Orthorhombic Hf2V2N3 from first principles

This crystal was built from Hf2W2N3 (Imm2; itself made from Hf4N3 by substitution) by replacing W by V.

Our DFT code relaxed the cell in r2SCAN, with our DFT code's soft PAW datasets, plane waves to 500 eV, Gaussian smearing of 0.1 eV. A copy was also relaxed with PBEsol (our DFT code).

Computing times, on virtual CPUs of a shared AMD EPYC server
Method | k-points | One run
r2SCAN (our DFT code) | 12×12×12 | 3.5 min on 1 CPU
PBEsol (our DFT code) | 12×12×12 | 2.2 min on 1 CPU
OFR2 (VASP) | 12×12×12 | not given
r2SCAN+SOC (our DFT code) | 12×12×12 | 2.6 min on 4 CPUs
HSE12 (our DFT code) | 10×10×10 | 81 s on 12 CPUs
HSE06 (our DFT code) | 10×10×10 | 62 s on 12 CPUs
PBEsol+DMFT (w2dynamics) | 10×10×10 | not given
One run is the wall time to compute the 7-atom cell from scratch, at fixed geometry with those k-points, plus any analysis of its bands, orbitals and charges, which differs between methods. DMFT's k-points and times are for primitive cells, which can have fewer atoms, and one run covers its bands and all the iterations of its loop.

The resistivity is only the part that phonons cause in a perfect, ordered crystal, by the Boltzmann equation with harmonic phonons and no thermal expansion. In tests, half of 74 compounds measured 1.1 to 2 times r2SCAN's value, or 1.2 to 2.1 times PBEsol's, in part from their defects. A quarter measured more, carbides often several times as much, and a few about a third less than was computed. Spin-orbit coupling is left out, and can matter with Hf: in tests with Ta, W, Re, Ir and Pt, leaving it out put the resistivity 4 to 36% low. With a mean free path under about 3 nm a real metal's resistivity begins to saturate. That is left out, and may be why PBEsol puts titanium's and vanadium's about 25% high. Vanadium's is 60% high in r2SCAN, which makes its coupling too strong. The mean over directions is the inverse of the mean conductivity, and is near a polycrystal's value.

Orthorhombic, Imm2 (No. 44), with a = 4.258 Å, b = 4.391 Å, c = 8.612 Å
N 2b (0, 1/2, 0.240), 2b (1/2, 0, 0.251), 2a (0, 0, 0.500)
Hf 2b (0, 1/2, 0.499), 2a (0, 0, 0.744)
V 2a (0, 0, 0.269), 2b (1/2, 0, 0.497)

At 0 K, r2SCAN finds no imaginary vibration in a supercell of 448 atoms.

Property | Method and value
Formation energy (eV/atom) | r2SCAN gives −1.294, PBEsol gives −1.300
Volume per atom (Å³) | r2SCAN gives 11.50, PBEsol gives 11.29
Resistivity from phonons at 300 K (mean over directions), in μΩ cm | r2SCAN gives 107.2, PBEsol gives 77.2
Bulk modulus (GPa) | PBEsol gives 246

It has no band gap in r2SCAN, and the states at the Fermi level are mainly V d. It has none in HSE12 or HSE06 either. Dynamical mean-field theory (PBEsol+DMFT in w2dynamics; U = 5.8 eV and J = 0.64 eV on V d; a static U of 6 eV on N p) describes the paramagnet at 600 K. Such results depend on U and J, and some true Mott insulators stay metals. The paramagnet is a Fermi liquid. It has a mass enhancement of 1.9 and unscreened d moments of up to 0.8 μB. These are doubtful, since the loop parted the V sites' d counts by 0.3 electrons, which may be an artefact of its fixed density.